Relaxed structures: Sr4CaO5

In Sr4CaO5, every Ca atom was replaced by Mg, Zn or Ba. Each began in the structure of Sr4CaO5, and the atoms and the lattice relaxed within its symmetry.

Sr4CaO5 (I4/m), relaxed in PBEsol (VASP):
{"group": "I4/m", "cell": {"a": 8.006, "c": 5.077}, "sites": [["Ca", "2a", 0, 0, 0], ["O", "2b", 0, 0, 0.5], ["O", "8h", 0.0954, 0.71, 0], ["Sr", "8h", 0.1004, 0.7021, 0.5]]}

Sr4CaO5 (I4/m), relaxed in B1WC (VASP):
{"group": "I4/m", "cell": {"a": 7.984, "c": 5.061}, "sites": [["Ca", "2a", 0, 0, 0], ["O", "2b", 0, 0, 0.5], ["O", "8h", 0.0954, 0.7099, 0], ["Sr", "8h", 0.1003, 0.702, 0.5]]}

Sr4MgO5 (I4/m), unstable to distortion according to a learned potential, relaxed in B1WC (VASP):
{"group": "I4/m", "cell": {"a": 7.815, "c": 5.023}, "sites": [["Mg", "2a", 0, 0, 0], ["O", "2b", 0, 0, 0.5], ["O", "8h", 0.089, 0.7257, 0], ["Sr", "8h", 0.1011, 0.7049, 0.5]]}

Sr4ZnO5 (I4/m), unstable to distortion according to a learned potential, relaxed in B1WC (VASP):
{"group": "I4/m", "cell": {"a": 7.795, "c": 5.036}, "sites": [["O", "2b", 0, 0, 0.5], ["O", "8h", 0.0896, 0.7231, 0], ["Sr", "8h", 0.1009, 0.706, 0.5], ["Zn", "2a", 0, 0, 0]]}

Sr4BaO5 (I4/m), relaxed in r2SCAN (VASP):
{"group": "I4/m", "cell": {"a": 8.297, "c": 5.252}, "sites": [["Ba", "2a", 0, 0, 0], ["O", "2b", 0, 0, 0.5], ["O", "8h", 0.1054, 0.6896, 0], ["Sr", "8h", 0.1005, 0.6976, 0.5]]}

Sr4BaO5 (I4/m), relaxed in B1WC (VASP):
{"group": "I4/m", "cell": {"a": 8.212, "c": 5.197}, "sites": [["Ba", "2a", 0, 0, 0], ["O", "2b", 0, 0, 0.5], ["O", "8h", 0.1051, 0.6899, 0], ["Sr", "8h", 0.1005, 0.6976, 0.5]]}
